Relaxed structures: HfZrO4

In HfZrO4, every Hf atom was replaced by Ti or Sn. Each began in the structure of HfZrO4, and the atoms and the lattice relaxed within its symmetry.

ZrTiO4 (I-4m2), held on the lattice of HfZrO4, relaxed in PBEsol (VASP):
{"group": "I-4m2", "cell": {"a": 3.986, "c": 10.565}, "sites": [["O", "4e", 0, 0, 0.1909], ["O", "4f", 0, 0.5, 0.5412], ["Ti", "2a", 0, 0, 0], ["Zr", "2d", 0, 0.5, 0.75]]}
